Relaxed structures: CaCNAs

In CaCNAs, every As atom was replaced by P, Sb or Bi. Each began in the structure of CaCNAs, and the atoms and the lattice relaxed within its symmetry.

CaCNSb (R3m), unstable to distortion according to a learned potential, relaxed in PBEsol (VASP):
{"group": "R3m", "cell": {"a": 4.231, "c": 17.533}, "sites": [["C", "3a", 0, 0, 0.4756], ["Ca", "3a", 0, 0, 0.0308], ["N", "3a", 0, 0, 0.4054], ["Sb", "3a", 0, 0, 0.5883]]}

CaCNSb (R3m), held on the lattice of CaCNAs, relaxed in PBEsol (VASP):
{"group": "R3m", "cell": {"a": 4.133, "c": 16.659}, "sites": [["C", "3a", 0, 0, 0.5281], ["Ca", "3a", 0, 0, 0.9584], ["N", "3a", 0, 0, 0.6025], ["Sb", "3a", 0, 0, 0.4111]]}
